Orthorhombic Ba4MnNbO8 from first principles

The starting structure is that of Sr4FeTaO8 (Cmmm), with Fe replaced by Mn, Ta replaced by Nb, and Sr replaced by Ba.

Method
VASP relaxed the atoms and the lattice in PBE+U, with PBE PAW potentials (O, Mn_pv, Nb_pv, Ba_sv_GW), a 520 eV cutoff, Gaussian smearing of 0.05 eV, U = 3.9 eV on Mn d and 4×3×3 k-points along the computed cell's own vectors. r2SCAN was run once at that geometry, with no U, from the same starting spins. The spins are collinear and spin–orbit coupling is left out, so no moment has an orbital part. An atom's moment is the part within a sphere round it, so the atoms' moments needn't add up to the cell's. In a test, such moments on V to Ni lay typically 0.2 to 0.4 μB from measured ordered moments. In a test, a search of spin orders like the one below ended with antiparallel spins for three in four known antiferromagnets, and with parallel ones for seven in eight ferromagnets.

Computing times, on virtual CPUs of a shared server
Method | k-points | Work | Runs | Total CPU time
PBE+U (VASP) | 4×3×3 | 1 cell of 28 atoms, relaxed | 7 | 8.3 h
r2SCAN (VASP) | 4×3×3 | 1 cell of 28 atoms, fixed geometry | 1 | 2 h
A total includes any relaxation, mostly from another method's geometry, and further runs for band edges, spin states, other properties or references, whose cells and meshes can differ.

The PBE+U formation energy is against the pure elements, each relaxed by the same method but with no U on Mn. It includes the fitted corrections of Wang et al. (2021) that the Materials Project uses: −0.687 eV for each O and −1.668 eV for each Mn. In a test on known compounds, such values lay typically 0.05 eV per atom from measured enthalpies, and over 0.18 in one case of ten. It doesn't show whether the crystal is stable against other compounds.

Results
Property | Method and value
Net spin moment of the 28-atom cell | PBE+U gives 0.00 μB, r2SCAN gives 0.00 μB
Formation energy | PBE+U gives −3.015 eV/atom
Volume | PBE+U gives 16.27 Å³ per atom

In PBE+U the state given has antiparallel spins that cancel, and a gap at the computed k-points. Its spins started with sizes of 5 μB on Mn. The cell was doubled to hold this order. The crystal was first relaxed from a start with parallel spins, and two other patterns of signs were then tried at that geometry. The lower lay 3 meV per atom of Mn below the first state, so it was relaxed in its turn and is the one given. The first had parallel spins, with a net moment of 8.00 μB for this cell. So small a difference leaves the true order open. The relaxation kept the symmetry of the atoms and their starting spins. Any distortions of under 0.02 Å were then averaged out.

Structure
The crystal is orthorhombic (Cmmm). Its 28-atom cell in POSCAR format:
Ba4MnNbO8
1.0
-2.9403 6.5997 0
-5.8805 0 -5.8681
-5.8805 0 5.8681
O Mn Nb Ba
16 2 2 8
Direct
0 0.2575 0.0005
0 0.7425 0.9995
0 0.4995 0.2425
0 0.5005 0.7575
0.2993 0.9252 0.9252
0.3112 0.4222 0.9222
0.6888 0.5778 0.0778
0.7007 0.5748 0.5748
0 0.7575 0.5005
0 0.2425 0.4995
0 0.9995 0.7425
0 0.0005 0.2575
0.2993 0.4252 0.4252
0.3112 0.9222 0.4222
0.6888 0.0778 0.5778
0.7007 0.0748 0.0748
0 0 0
0 0.5 0.5
0 0.5 0
0 0 0.5
0.7085 0.8229 0.8229
0.7148 0.3213 0.8213
0.2852 0.6787 0.1787
0.2915 0.6771 0.6771
0.7085 0.3229 0.3229
0.7148 0.8213 0.3213
0.2852 0.1787 0.6787
0.2915 0.1771 0.1771

Spin moments in μB, in the same order of atoms:
PBE+U: 0.01 0.01 −0.01 −0.01 −0.04 0.00 0.00 0.04 −0.01 −0.01 0.01 0.01 0.04 0.00 0.00 −0.04 3.89 −3.89 0.00 0.00 0.00 0.00 0.00 0.00 0.00 0.00 0.00 0.00
r2SCAN: 0.02 0.02 −0.02 −0.02 −0.02 0.00 0.00 0.02 −0.02 −0.02 0.02 0.02 0.02 0.00 0.00 −0.02 3.74 −3.74 0.00 0.00 0.00 0.00 0.00 0.00 0.00 0.00 0.00 0.00